ZrIrGe (P-6m2)

ZrIrGe was built from HfIrGe (P-6m2) by replacing Hf by Zr.

r2SCAN: meta-GGA DFT (our DFT code), gave the structure
HSE06: hybrid DFT (our DFT code), relaxed for itself

Computing times, on virtual CPUs of a shared AMD EPYC server
Method | k-points | One run
r2SCAN (our DFT code) | 9×9×11 | 23 s on 1 CPU
mBEEF (VASP) | 9×9×11 | not given
rSCAN (GPAW) | 9×9×11 | not given
HSE06 (our DFT code) | 7×7×9 | 38 s on 2 CPUs
HISS+SOC (our DFT code) | 7×7×9 | 93 s on 6 CPUs
One run is the wall time to compute the 3-atom cell from scratch, at fixed geometry with those k-points, plus any analysis of its bands, orbitals and charges, which differs between methods.

The plasma energy is the unscreened one, from the bands' slopes on the Fermi surface, which was sampled on a fine grid of its own, and not on the k-mesh. It is not the plasmon's energy, which is shifted by transitions between bands. Among metals that have been measured, Drude fits to optical data mostly come within 10% of such values for simple and noble metals. They are up to about 40% lower for transition metals and their compounds, and lower still for strongly correlated ones. The mean over directions is a root mean square, and can be far from the value in any one direction: here the values in the basal plane and along c differ by a factor of up to 1.5. Spin-orbit coupling can matter with Ir: in tests on metals with 5d elements, it lowered the plasma energy by 5% typically and 17% at most. The product ρλ of resistivity and mean free path follows from the Fermi surface alone, which was sampled on a fine grid of its own, and not on the k-mesh. It assumes one mean free path λ for all electrons, and gives neither ρ nor λ by itself. The smaller it is, the less resistivity a thin film's or wire's surfaces add. As a guide to real films it is rough: among metals that have been measured, fits to resistivity against thickness match it for some, and are larger for most, at times tenfold. The mean over directions is a harmonic one, and can be far from the value in any one direction: here the values in the basal plane and along c differ by a factor of up to 2.5. Spin-orbit coupling can matter with Ir: in tests on W and Pt, it raised ρλ by 10 to 25%. HSE06 tends to make a metal's bands too wide and its moments too large, so a GGA is often nearer to measurement.

Formation energy (eV/atom): r2SCAN gives −0.869, HSE06 gives −0.969
Volume per atom (Å³): r2SCAN gives 16.77, HSE06 gives 16.54
Drude plasma energy (mean over directions), in eV: r2SCAN gives 4.80
Resistivity times mean free path, ρλ (mean over directions), in 10⁻¹⁶ Ω m²: r2SCAN gives 10.6

It has no band gap in r2SCAN, and the states at the Fermi level are mainly Zr d and Ir d. It has none in HSE06 or HISS+SOC either.

A sample of this composition has been made, with a cell that fits Pnma (Meena et al., 2025).

At 0 K, PBEsol in our DFT code finds an imaginary vibration in a supercell of 192 atoms, which may only come from too few k-points, though PBEsol in the program VASP finds no imaginary vibration at the zone centre.

Hexagonal, P-6m2 (No. 187), with a = 4.350 Å, c = 3.071 Å
Ge 1f (2/3, 1/3, 1/2)
Zr 1a (0, 0, 0)
Ir 1d (1/3, 2/3, 1/2)